Relaxed structures: Ag4In

In Ag4In, every In atom was replaced by Al or Sn. Each began in the structure of Ag4In, and the atoms and the lattice relaxed within its symmetry.

Ag4In (C2/m), relaxed in PBEsol (our DFT code):
{"group": "C2/m", "cell": {"a": 9.063, "b": 4.156, "c": 6.388, "beta": 133.3}, "sites": [["Ag", "4i", 0.1005, 0.5, 0.7978], ["Ag", "4i", 0.1971, 0, 0.5962], ["In", "2a", 0, 0, 0]]}

Ag4In (C2/m), relaxed in LDA (SIESTA):
{"group": "C2/m", "cell": {"a": 8.953, "b": 4.132, "c": 6.31, "beta": 133.26}, "sites": [["Ag", "4i", 0.0994, 0.5, 0.7964], ["Ag", "4i", 0.197, 0, 0.597], ["In", "2a", 0, 0, 0]]}

Ag4Al (C2/m), relaxed in PBEsol (our DFT code):
{"group": "C2/m", "cell": {"a": 8.821, "b": 4.078, "c": 6.214, "beta": 133.16}, "sites": [["Ag", "4i", 0.1047, 0.5, 0.8084], ["Ag", "4i", 0.1985, 0, 0.5927], ["Al", "2a", 0, 0, 0]]}

Ag4Al (C2/m), relaxed in LDA (SIESTA):
{"group": "C2/m", "cell": {"a": 8.738, "b": 4.047, "c": 6.158, "beta": 133.31}, "sites": [["Ag", "4i", 0.1044, 0.5, 0.8068], ["Ag", "4i", 0.1985, 0, 0.5932], ["Al", "2a", 0, 0, 0]]}

Ag4Sn (C2/m), relaxed in LDA (SIESTA):
{"group": "C2/m", "cell": {"a": 9.072, "b": 4.172, "c": 6.402, "beta": 134.3}, "sites": [["Ag", "4i", 0.0998, 0.5, 0.7948], ["Ag", "4i", 0.1956, 0, 0.5955], ["Sn", "2a", 0, 0, 0]]}

Ag4Al (C2/m), held on the lattice of Ag4In, relaxed in r2SCAN (our DFT code):
{"group": "C2/m", "cell": {"a": 9.166, "b": 4.203, "c": 6.46, "beta": 133.26}, "sites": [["Ag", "4i", 0.1054, 0.5, 0.8104], ["Ag", "4i", 0.1991, 0, 0.5924], ["Al", "2a", 0, 0, 0]]}

Ag4Al (C2/m), held on the lattice of Ag4In, relaxed in PBEsol (our DFT code):
{"group": "C2/m", "cell": {"a": 9.062, "b": 4.157, "c": 6.39, "beta": 133.32}, "sites": [["Ag", "4i", 0.105, 0.5, 0.8086], ["Ag", "4i", 0.1985, 0, 0.5925], ["Al", "2a", 0, 0, 0]]}

Ag4Al (C2/m), held on the lattice of Ag4In, relaxed in LDA (SIESTA):
{"group": "C2/m", "cell": {"a": 8.953, "b": 4.132, "c": 6.309, "beta": 133.25}, "sites": [["Ag", "4i", 0.1043, 0.5, 0.8068], ["Ag", "4i", 0.198, 0, 0.5926], ["Al", "2a", 0, 0, 0]]}
